Relaxed structures: CdHgSe2

Films of CdHgSe2 with (11-20) faces were cut to different thicknesses. Each has the bulk's composition, and bare surfaces. The in-plane lattice was held at the bulk's, and all atoms relaxed.

The (11-20) surface of CdHgSe2 (P3m1), 4.3 Å film, relaxed in PBEsol (GPAW):
8
Lattice="7.0548 0 0 0 7.4889 0 0 0 15.1634" pbc="T T F"
Se 0.992 3.83 6.299
Se 4.549 6.168 6.27
Hg 3.397 4.026 7.263
Cd 6.923 5.947 7.251
Hg 3.397 0.282 7.9
Cd 6.923 2.202 7.912
Se 0.992 0.086 8.865
Se 4.549 2.423 8.894

The (11-20) surface of CdHgSe2 (P3m1), 6.5 Å film, relaxed in PBEsol (GPAW):
12
Lattice="7.0548 0 0 0 7.4889 0 0 0 17.3267" pbc="T T F"
Se 4.478 6.424 6.323
Se 0.892 3.554 6.367
Hg 3.31 4.212 6.932
Cd 6.885 5.806 6.967
Cd 0.14 2.499 8.663
Se 4.509 2.55 8.663
Se 0.988 7.437 8.663
Hg 3.761 7.435 8.663
Hg 3.31 4.212 10.395
Cd 6.885 5.806 10.36
Se 0.892 3.554 10.96
Se 4.478 6.424 11.004

The (11-20) surface of CdHgSe2 (P3m1), 8.7 Å film, relaxed in PBEsol (GPAW):
16
Lattice="7.0548 0 0 0 7.4889 0 0 0 19.4901" pbc="T T F"
Se 0.882 3.63 6.338
Se 4.47 6.35 6.287
Hg 3.294 4.18 7.042
Cd 6.847 5.821 7.101
Cd 0.095 2.499 8.547
Hg 3.647 7.466 8.508
Se 4.487 2.519 8.712
Se 0.945 7.475 8.733
Se 0.945 3.731 10.757
Se 4.487 6.263 10.778
Cd 0.095 6.243 10.943
Hg 3.647 3.722 10.982
Hg 3.294 0.436 12.448
Cd 6.847 2.077 12.389
Se 4.47 2.605 13.203
Se 0.882 7.375 13.152
